Relaxed structures: ZnMoO4

In ZnMoO4, one Mo atom in 4 was replaced by Ge or Se. All runs used one cell of 24 atoms, in which the atoms and the lattice relaxed.

Ge substituting for Mo in ZnMoO4 (P2/c), 1 in 4, spin-polarized, relaxed in HSE06:
24
Lattice="-4.6687 0 -4.8925 4.6847 0 -4.8911 4.6767 -5.7503 0.0007" pbc="T T T"
Zn 0.014 -1.152 -8.561
Mo 2.274 -3.917 -8.55
O 3.49 -4.968 -7.837
O 3.345 -2.25 -7.593
O 1.307 -3.449 -7.046
O 1.136 -0.691 -6.836
Zn 4.671 -4.653 -6.173
Mo 2.348 -1.745 -6.114
O -1.131 -0.764 -5.398
O 3.561 -0.691 -5.392
O -1.326 -3.466 -5.197
O 3.39 -3.449 -5.183
O 1.352 -2.25 -4.636
O 6.056 -2.235 -4.575
O 1.207 -4.968 -4.392
O 5.812 -5.022 -4.404
Mo 2.422 -3.917 -3.679
Zn 0.006 -1.144 -3.669
O 3.553 -5.022 -2.932
O 3.31 -2.235 -2.761
O 1.338 -3.466 -2.14
O 1.143 -0.764 -1.939
Zn 4.694 -4.653 -1.163
Ge 2.34 -2.132 -1.223

Ge substituting for Mo in ZnMoO4 (P2/c), 1 in 4, spin-polarized, relaxed in PBEsol:
24
Lattice="-4.5833 0 -4.8825 4.613 0 -4.8938 4.5981 -5.69 -0.0056" pbc="T T T"
Mo 2.31 -3.882 -8.585
Zn 0.026 -1.069 -8.554
O 3.508 -4.965 -7.833
O 3.336 -2.24 -7.625
O 1.305 -3.421 -7.048
O 1.118 -0.685 -6.851
Zn 4.547 -4.723 -6.119
Mo 2.318 -1.779 -6.113
O 3.517 -0.685 -5.375
O -1.103 -0.709 -5.326
O -1.274 -3.435 -5.226
O 3.33 -3.421 -5.178
O 1.299 -2.24 -4.601
O 5.961 -2.192 -4.547
O 1.127 -4.965 -4.393
O 5.707 -4.979 -4.443
Zn 0.011 -1.039 -3.666
Mo 2.326 -3.882 -3.641
O 3.512 -4.979 -2.901
O 3.258 -2.192 -2.796
O 1.296 -3.435 -2.106
O 1.125 -0.709 -2.006
Zn 4.671 -4.723 -1.225
Ge 2.303 -1.932 -1.225

Ge substituting for Mo in ZnMoO4 (P2/c), 1 in 4, spin-polarized, relaxed in r2SCAN:
24
Lattice="-4.6446 0 -4.9204 4.6246 0 -4.8847 4.6346 -5.7153 0.0178" pbc="T T T"
Mo 2.24 -3.901 -8.569
Zn -0.018 -1.075 -8.579
O 3.457 -4.973 -7.839
O 3.305 -2.24 -7.615
O 1.258 -3.433 -7.051
O 1.074 -0.675 -6.842
Zn 4.595 -4.672 -6.151
Mo 2.305 -1.746 -6.119
O -1.148 -0.747 -5.396
O 3.535 -0.675 -5.397
O -1.322 -3.452 -5.235
O 3.352 -3.433 -5.188
O 1.304 -2.24 -4.624
O 5.979 -2.199 -4.55
O 1.153 -4.973 -4.399
O 5.731 -5.011 -4.402
Mo 2.369 -3.901 -3.669
Zn -0.008 -1.083 -3.677
O 3.523 -5.011 -2.916
O 3.275 -2.199 -2.768
O 1.307 -3.452 -2.119
O 1.133 -0.747 -1.957
Zn 4.66 -4.672 -1.167
Ge 2.315 -2.076 -1.217

Ge substituting for Mo in ZnMoO4 (P2/c), 1 in 4, spin-polarized, relaxed in r2SCAN+rVV10:
24
Lattice="-4.6266 0 -4.9126 4.6019 0 -4.8725 4.6142 -5.6873 0.0201" pbc="T T T"
Mo 2.227 -3.883 -8.554
Zn -0.022 -1.06 -8.562
O 3.44 -4.959 -7.822
O 3.294 -2.235 -7.599
O 1.244 -3.413 -7.035
O 1.063 -0.666 -6.827
Zn 4.566 -4.656 -6.134
Mo 2.292 -1.739 -6.106
O -1.15 -0.732 -5.383
O 3.52 -0.666 -5.384
O -1.313 -3.432 -5.228
O 3.339 -3.413 -5.176
O 1.289 -2.235 -4.612
O 5.947 -2.188 -4.535
O 1.143 -4.959 -4.389
O 5.701 -4.996 -4.394
Mo 2.356 -3.883 -3.657
Zn -0.009 -1.071 -3.669
O 3.508 -4.996 -2.904
O 3.262 -2.188 -2.764
O 1.295 -3.432 -2.111
O 1.131 -0.732 -1.956
Zn 4.643 -4.656 -1.164
Ge 2.304 -2.057 -1.213

Se substituting for Mo in ZnMoO4 (P2/c), 1 in 4, relaxed in HSE06:
24
Lattice="-4.6091 0 -4.7809 4.7347 0 -4.8824 4.6719 -5.6985 -0.0508" pbc="T T T"
Mo 2.391 -3.895 -8.498
Zn 0.11 -1.08 -8.455
O 3.631 -4.919 -7.805
O 3.426 -2.256 -7.527
O 1.382 -3.427 -7.022
O 1.241 -0.672 -6.814
Zn 4.678 -4.695 -6.097
Mo 2.414 -1.741 -6.065
O -1.166 -0.797 -5.302
O 3.588 -0.672 -5.316
O -1.306 -3.378 -5.164
O 3.447 -3.427 -5.108
O 6.093 -2.214 -4.654
O 1.403 -2.256 -4.603
O 5.851 -4.991 -4.451
O 1.197 -4.919 -4.324
Mo 2.438 -3.895 -3.632
Zn 0.047 -1.169 -3.624
O 3.587 -4.991 -2.898
O 3.345 -2.214 -2.695
O 1.4 -3.378 -2.084
O 1.26 -0.797 -1.945
Zn 4.76 -4.695 -1.252
Se 2.352 -1.904 -1.233

Se substituting for Mo in ZnMoO4 (P2/c), 1 in 4, relaxed in PBEsol:
24
Lattice="-4.5893 0 -4.8033 4.6951 0 -4.8866 4.6422 -5.6596 -0.0416" pbc="T T T"
Mo 2.36 -3.868 -8.511
Zn 0.093 -1.027 -8.479
O 3.613 -4.914 -7.81
O 3.403 -2.241 -7.564
O 1.347 -3.406 -7.013
O 1.201 -0.65 -6.829
Zn 4.645 -4.684 -6.103
Mo 2.387 -1.739 -6.077
O -1.157 -0.756 -5.312
O 3.573 -0.65 -5.325
O -1.287 -3.372 -5.183
O 3.428 -3.406 -5.141
O 1.372 -2.241 -4.59
O 6.024 -2.202 -4.629
O 5.78 -4.984 -4.445
O 1.162 -4.914 -4.344
Mo 2.414 -3.868 -3.643
Zn 0.04 -1.114 -3.634
O 3.583 -4.984 -2.905
O 3.34 -2.202 -2.722
O 1.367 -3.372 -2.085
O 1.237 -0.756 -1.956
Zn 4.718 -4.684 -1.248
Se 2.334 -1.88 -1.232

Se substituting for Mo in ZnMoO4 (P2/c), 1 in 4, relaxed in r2SCAN:
24
Lattice="-4.6054 0 -4.8098 4.7014 0 -4.8834 4.6534 -5.6706 -0.0368" pbc="T T T"
Mo 2.358 -3.887 -8.515
Zn 0.084 -1.04 -8.482
O 3.607 -4.922 -7.806
O 3.405 -2.242 -7.554
O 1.341 -3.415 -7.028
O 1.202 -0.649 -6.836
Zn 4.65 -4.685 -6.101
Mo 2.387 -1.728 -6.077
O -1.172 -0.768 -5.319
O 3.571 -0.649 -5.318
O -1.298 -3.379 -5.186
O 3.432 -3.415 -5.126
O 1.368 -2.242 -4.6
O 6.04 -2.199 -4.638
O 5.797 -4.995 -4.446
O 1.166 -4.922 -4.348
Mo 2.415 -3.887 -3.638
Zn 0.036 -1.121 -3.635
O 3.582 -4.995 -2.897
O 3.338 -2.199 -2.706
O 1.37 -3.379 -2.084
O 1.244 -0.768 -1.951
Zn 4.729 -4.685 -1.242
Se 2.339 -1.876 -1.23

Se substituting for Mo in ZnMoO4 (P2/c), 1 in 4, relaxed in r2SCAN+rVV10:
24
Lattice="-4.5914 0 -4.8025 4.6817 0 -4.8709 4.6366 -5.6413 -0.0342" pbc="T T T"
Mo 2.346 -3.87 -8.496
Zn 0.079 -1.034 -8.464
O 3.593 -4.906 -7.788
O 3.395 -2.235 -7.538
O 1.327 -3.394 -7.011
O 1.194 -0.638 -6.822
Zn 4.63 -4.662 -6.087
Mo 2.375 -1.719 -6.063
O -1.169 -0.755 -5.308
O 3.555 -0.638 -5.304
O -1.291 -3.359 -5.18
O 3.423 -3.394 -5.115
O 1.355 -2.235 -4.588
O 6.012 -2.189 -4.623
O 5.771 -4.978 -4.435
O 1.156 -4.906 -4.338
Mo 2.404 -3.87 -3.63
Zn 0.034 -1.11 -3.628
O 3.57 -4.978 -2.889
O 3.328 -2.189 -2.701
O 1.359 -3.359 -2.075
O 1.237 -0.755 -1.947
Zn 4.711 -4.662 -1.236
Se 2.33 -1.865 -1.226
